Relaxed structures: TiVO4

Biaxial strain was applied to TiVO4 in the (001) plane. Positive strain is tensile. Indices refer to the conventional cell of the ordered crystal (Pmc21). The atoms and the rest of the lattice relaxed, so that the only stress is the imposed one.

TiVO4 (Pmc21), spin-polarized, relaxed in PBE (VASP):
{"group": "Pmc2_1", "cell": {"a": 3.808, "b": 8.798, "c": 5.909}, "sites": [["O", "2a", 0, 0.0064, 0.2581], ["O", "2a", 0, 0.3286, 0.0203], ["O", "2b", 0.5, 0.159, 0.9913], ["O", "2b", 0.5, 0.4805, 0.7286], ["Ti", "2b", 0.5, 0.3819, 0.9948], ["V", "2a", 0, 0.1111, 0.007]]}

TiVO4 (Pmc21), -1% biaxial strain in the (001) plane, spin-polarized, relaxed in PBE (VASP):
{"group": "Pmc2_1", "cell": {"a": 3.771, "b": 8.708, "c": 5.958}, "sites": [["O", "2a", 0, 0.0105, 0.2605], ["O", "2a", 0, 0.3294, 0.0289], ["O", "2b", 0.5, 0.1586, 0.9835], ["O", "2b", 0.5, 0.4757, 0.725], ["Ti", "2b", 0.5, 0.3835, 0.9935], ["V", "2a", 0, 0.11, 0.0087]]}

TiVO4 (Pmc21), +1% biaxial strain in the (001) plane, spin-polarized, relaxed in PBE (VASP):
{"group": "Pmc2_1", "cell": {"a": 3.847, "b": 8.884, "c": 5.873}, "sites": [["O", "2a", 0, 0.0016, 0.2525], ["O", "2a", 0, 0.3272, 0.0068], ["O", "2b", 0.5, 0.1593, 0.9979], ["O", "2b", 0.5, 0.4929, 0.7421], ["Ti", "2b", 0.5, 0.3801, 0.9983], ["V", "2a", 0, 0.1117, 0.0024]]}

TiVO4 (Pmc21), +2% biaxial strain in the (001) plane, spin-polarized, relaxed in PBE (VASP):
{"group": "Pmc2_1", "cell": {"a": 3.885, "b": 8.972, "c": 5.817}, "sites": [["O", "2a", 0, 0.0003, 0.2501], ["O", "2a", 0, 0.3264, 0.0032], ["O", "2b", 0.5, 0.1603, 0.9986], ["O", "2b", 0.5, 0.4976, 0.7479], ["Ti", "2b", 0.5, 0.3787, 0.9999], ["V", "2a", 0, 0.1131, 0.0003]]}

TiVO4 (Pmc21), +2% biaxial strain in the (001) plane, other dimensions held, spin-polarized, relaxed in PBE (VASP):
{"group": "Pmc2_1", "cell": {"a": 3.885, "b": 8.972, "c": 5.909}, "sites": [["O", "2a", 0, 0.0001, 0.2496], ["O", "2a", 0, 0.3256, 0.0005], ["O", "2b", 0.5, 0.1608, 0.9993], ["O", "2b", 0.5, 0.4999, 0.2505], ["Ti", "2b", 0.5, 0.3801, 0.0003], ["V", "2a", 0, 0.1115, 0.9998]]}
